Crystal record: CsNaLi2Se2 (P4mm)

This crystal was derived from CsKLi2Se2 (P4mm) by replacing K by Na.

How was it computed?
PBEsol: plane-wave DFT (VASP), gave the structure
HSE06: hybrid DFT (VASP), at the PBEsol geometry

Computing times, on virtual CPUs of a shared AMD EPYC server
Method | k-points | One run
PBEsol (VASP) | 6×6×3 | 31 s on 1 CPU
r2SCAN (VASP) | 6×6×3 | 2.1 min on 1 CPU
mBEEF (VASP) | 6×6×3 | 2.3 min on 1 CPU
HSE06 (VASP) | 3×3×2 | 2.4 min on 1 CPU
M06-SX (VASP) | 3×3×2 | 2.9 min on 1 CPU
One run is the wall time to compute the 6-atom cell from scratch, at fixed geometry with those k-points, plus any analysis of its bands, orbitals and charges, which differs between methods.

For the thermal conductivity, force constants were fitted to randomly displaced supercells, with k-meshes of their own, for the phonons' Boltzmann equation with three-phonon, four-phonon and isotope scattering. The crystal is perfect, ordered and at its 0 K volume, and conduction and scattering by electrons are left out. With PBEsol, half of about 90 measured crystals came within a fifth and nine in ten within a factor of 1.7, not counting the softest and most anharmonic, for which no value is given. Heat that tunnels between modes is added, by Wigner's formula. Where vibrations are sensitive to thermal motion, as here, PBEsol has typically come out a sixth too low. A random alloy can conduct several times less than an ordered one, and tens of times less if its masses differ widely. A learned potential lacks long-range dipole forces, and is typically 10 to 25% from DFT.

Where are the atoms?
The crystal is tetragonal (P4mm). Its primitive cell in JSON:
{"lattice_angstrom": [[4.3245, 0.0, 0.0], [0.0, 4.3245, 0.0], [0.0, 0.0, 8.287]], "species": ["Li", "Li", "Na", "Se", "Se", "Cs"], "fractional": [[0.5, 0.0, 0.6368], [0.0, 0.5, 0.6368], [0.5, 0.5, 0.3921], [0.0, 0.0, 0.4436], [0.5, 0.5, 0.7927], [0.0, 0.0, 0.0044]]}

What is known of its stability?
At 0 K, PBEsol finds no imaginary vibration at the zone centre.

What does the calculation predict?
Property | PBEsol | HSE06
Band gap (eV) | 1.88 | 2.83
Formation energy (eV/atom) | −1.161 | n/a
Volume per atom (Å³) | 25.83 | n/a
Mean lattice thermal conductivity at 300 K (W/(m K)) | 1.40 | n/a

In PBEsol the gap is indirect; the valence edge is mainly Se p. The machine-learned potential PET-MAD-S 1.6 disagrees on the mean lattice thermal conductivity at 300 K, giving 0.85 W/(m K).